Computed properties of Ir4Hg3Si (I4/mmm)

This crystal was built from Ir4Zn3Si (I4/mmm) by replacing Zn by Hg.

Method
We optimised the atoms and lattice with plane-wave r2SCAN in our DFT code, keeping the symmetry. For comparison we relaxed it with the hybrid HSE06 (our DFT code) and PBEsol (our DFT code).

Computing times, on virtual CPUs of a shared AMD EPYC server
Method | k-points | One run
r2SCAN (our DFT code) | 9×9×9 | 66 s on 1 CPU
PBEsol (our DFT code) | 9×9×9 | 56 s on 1 CPU
MS1 (VASP) | 9×9×9 | not given
r2SCAN+SOC (our DFT code) | 9×9×9 | 1.7 min on 2 CPUs
HSE06 (our DFT code) | 7×7×7 | 43 s on 8 CPUs
One run is the wall time to compute the 8-atom cell from scratch, at fixed geometry with those k-points, plus any analysis of its bands, orbitals and charges, which differs between methods.

A machine-learned potential finds that this structure, once disturbed, distorts and gains at least 164 meV per atom. r2SCAN: This metal's shear constants change too much with the k-mesh or smearing to give. HSE06 tends to make a metal's bands too wide and its moments too large, so a GGA is often nearer to measurement. The density of states is a broadened average over interpolated bands, and can be 20% or more from the value at the Fermi level itself.

Structure
The crystal is tetragonal (I4/mmm). Its primitive cell in fractional coordinates:
a, b, c = 4.272, 4.272, 7.665 Å; α, β, γ = 106.18°, 73.82°, 90°
Si 0.5 0.5 0
Hg 0 0 0
Hg 0.2488 0.7512 0.5023
Hg 0.7512 0.2488 0.4977
Ir 0.6101 0.8899 0.7798
Ir 0.3899 0.1101 0.2202
Ir 0.1101 0.3899 0.7798
Ir 0.8899 0.6101 0.2202

Stability
At 0 K, PBEsol finds no imaginary vibration at the zone centre, though the machine-learned potential PET-MAD-S 1.6 finds a vibration that is very soft or unstable. In r2SCAN it is unstable against its elements.

Properties
Formation energy (eV/atom): r2SCAN gives 0.383, HSE06 gives 0.291, PBEsol gives 0.317
Volume per atom (Å³): r2SCAN gives 16.07, HSE06 gives 15.93, PBEsol gives 15.80
Bulk modulus (GPa): r2SCAN gives 198, PBEsol gives 211
Density of states at E_F (states/eV per atom): r2SCAN gives 0.60, HSE06 gives 0.38, PBEsol gives 0.66

It has no band gap in r2SCAN, and the states at the Fermi level are mainly Ir d. It has none in HSE06 either. Local-orbital vdW-DF-cx in the program SIESTA disagrees on the formation energy, giving 0.057 eV/atom.